Computed properties of ScZrP (P4/nmm)

This crystal was built from ScTiP (P4/nmm) by replacing Ti by Zr.

Method
r2SCAN: meta-GGA DFT (our DFT code), gave the structure
PBEsol: plane-wave DFT (our DFT code), relaxed for itself

Computing times, on virtual CPUs of a shared AMD EPYC server
Method | k-points | One run
r2SCAN (our DFT code) | 10×10×6 | 47 s on 1 CPU
PBEsol (our DFT code) | 10×10×6 | 34 s on 1 CPU
TPSS (VASP) | 10×10×6 | not given
MS-PBEl (VASP) | 10×10×6 | not given
HSE06 (our DFT code) | 8×8×5 | 58 s on 4 CPUs
HSEsol+SOC (our DFT code) | 8×8×5 | 3.5 min on 12 CPUs
One run is the wall time to compute the 6-atom cell from scratch, at fixed geometry with those k-points, plus any analysis of its bands, orbitals and charges, which differs between methods.

The formation energy's elemental references include orthorhombic P. The plasma energy is the unscreened one, from the bands' slopes on the Fermi surface, which was sampled on a fine grid of its own, and not on the k-mesh. It is not the plasmon's energy, which is shifted by transitions between bands. Among metals that have been measured, Drude fits to optical data mostly come within 10% of such values for simple and noble metals. They are up to about 40% lower for transition metals and their compounds, and lower still for strongly correlated ones. The mean over directions is a root mean square, and can be far from the value in any one direction: here the values in the basal plane and along c differ by a factor of up to 1.7. The resistivity is only the part that phonons cause in a perfect, ordered crystal, by the Boltzmann equation with harmonic phonons and no thermal expansion. In tests, half of 74 compounds measured 1.1 to 2 times r2SCAN's value, or 1.2 to 2.1 times PBEsol's, in part from their defects. A quarter measured more, carbides often several times as much, and a few about a third less than was computed. With a mean free path under about 3 nm a real metal's resistivity begins to saturate. That is left out, and may be why PBEsol puts titanium's and vanadium's about 25% high. Vanadium's is 60% high in r2SCAN, which makes its coupling too strong. The mean over directions is the inverse of the mean conductivity, and is near a polycrystal's value.

Structure
The crystal is tetragonal (P4/nmm). Its primitive cell in fractional coordinates:
a, b, c = 3.942, 3.942, 7.351 Å; α, β, γ = 90°, 90°, 90°
P 0.5 0 0.7271
P 0 0.5 0.2729
Sc 0.5 0 0.3608
Sc 0 0.5 0.6392
Zr 0 0 0
Zr 0.5 0.5 0

Stability
At 0 K, r2SCAN finds no imaginary vibration in a supercell of 192 atoms.

Properties
Formation energy (eV/atom): r2SCAN gives −1.118, PBEsol gives −1.083
Volume per atom (Å³): r2SCAN gives 19.04, PBEsol gives 18.40
Resistivity from phonons at 300 K (mean over directions), in μΩ cm: r2SCAN gives 52.6, PBEsol gives 46.2
Drude plasma energy (mean over directions), in eV: r2SCAN gives 3.57, PBEsol gives 3.47

It has no band gap in r2SCAN, and the states at the Fermi level are mainly Sc d and Zr d. It has none in HSE06 or HSEsol+SOC either.